Computed properties of KAuTe (F-43m)

This crystal was derived from NaAuTe (F-43m) by replacing Na by K.

Structure relaxed by PBEsol in the program Quantum ESPRESSO. Relaxed separately: the hybrid HSE06 (VASP), the machine-learned potential PET-MAD-S 1.6 and r2SCAN (VASP).

Computing times, on virtual CPUs of a shared Intel Xeon server
Method | k-points | One run
PBEsol (Quantum ESPRESSO) | 9×9×9 | 91 s on 1 CPU
r2SCAN (VASP) | 9×9×9 | not given
mBEEF (VASP) | 9×9×9 | not given
HSE06 (VASP) | 8×8×8 | not given
HSEsol (VASP) | 8×8×8 | not given
RPA@r2SCAN (VASP) | n/a | not given
PET-MAD-S 1.6 | n/a | under 1 s on 1 CPU
One run is the wall time to compute the 3-atom cell from scratch, at fixed geometry with those k-points, plus any analysis of its bands, orbitals and charges, which differs between methods. HSE06 (VASP) takes its exact exchange from every second k-point along each axis. HSEsol (VASP) takes its exact exchange from every second k-point along each axis. The RPA's time for a cell covers about twenty starts of its program, on the primitive cell and several k-meshes, which count as one run.

A machine-learned potential finds that this structure, once disturbed, distorts and gains at least 288 meV per atom.

The crystal is cubic (F-43m). Its primitive cell in extended XYZ format, in Å:
3
Lattice="0 3.4884 3.4884 3.4884 0 3.4884 3.4884 3.4884 0" pbc="T T T"
K 0 0 0
Te 3.488 3.488 3.488
Au 5.233 5.233 5.233

Property | Method and value
Formation energy (eV/atom) | PBEsol gives −0.348, HSE06 gives −0.446, PET-MAD-S 1.6 gives −0.504, r2SCAN gives −0.482
Volume per atom (Å³) | PBEsol gives 28.30, HSE06 gives 29.66, PET-MAD-S 1.6 gives 29.76, r2SCAN gives 29.55
Highest TO phonon at Γ (cm⁻¹) | PBEsol gives 170, PET-MAD-S 1.6 gives 161, r2SCAN gives 168

It has no band gap in PBEsol. It has none in HSE06 or HSEsol either.

At 0 K, PBEsol finds it unstable against strain. The RPA's numerical error is about 5 meV per atom in a crystal with a clear gap and 15 in one without, or at times three times that, so it doesn't resolve smaller differences. In RPA@r2SCAN (VASP), at the PBEsol geometry and so with some strain energy, this crystal's formation energy from the elements is −0.431 eV/atom.